Relaxed structures: SnSi3O8

One point defect at a time was put into SnSi3O8: O vacancy (next to 1 O, 2 Si and 1 Sn); O vacancy (next to 3 Si). The perfect cell has 24 atoms. Its lattice was held, and the atoms relaxed.

A neutral O vacancy (next to 1 O, 2 Si and 1 Sn) in SnSi3O8 (Cmmm), 24-atom cell, relaxed in PBE (VASP):
{"group": "Imm2", "cell": {"a": 6.094, "b": 11.407, "c": 6.29}, "sites": [["O", "2a", 0, 0, 0.3217], ["O", "2a", 0, 0, 0.6731], ["O", "2b", 0, 0.5, 0.6174], ["O", "4d", 0, 0.2471, 0.6947], ["O", "4d", 0, 0.2489, 0.3087], ["O", "8e", 0.2014, 0.3665, 0.9914], ["O", "8e", 0.2035, 0.1409, 0.9958], ["Si", "4d", 0, 0.1267, 0.4913], ["Si", "4d", 0, 0.2559, 0.9844], ["Si", "4d", 0, 0.3601, 0.5131], ["Sn", "2a", 0, 0, 0.0016], ["Sn", "2b", 0, 0.5, 0.1273]]}

A neutral O vacancy (next to 3 Si) in SnSi3O8 (Cmmm), 24-atom cell, relaxed in PBE (VASP):
{"group": "Imm2", "cell": {"a": 6.094, "b": 11.407, "c": 6.29}, "sites": [["O", "2a", 0, 0, 0.3112], ["O", "2a", 0, 0, 0.6951], ["O", "2b", 0, 0.5, 0.7038], ["O", "4d", 0, 0.2457, 0.3256], ["O", "4d", 0, 0.2521, 0.6742], ["O", "8e", 0.2014, 0.3903, 0.0105], ["O", "8e", 0.2038, 0.1098, 0.9959], ["Si", "2a", 0, 0, 0.9889], ["Si", "2b", 0, 0.5, 0.9754], ["Si", "4d", 0, 0.1194, 0.5009], ["Si", "4d", 0, 0.3854, 0.4946], ["Sn", "4d", 0, 0.2498, 0.0012]]}
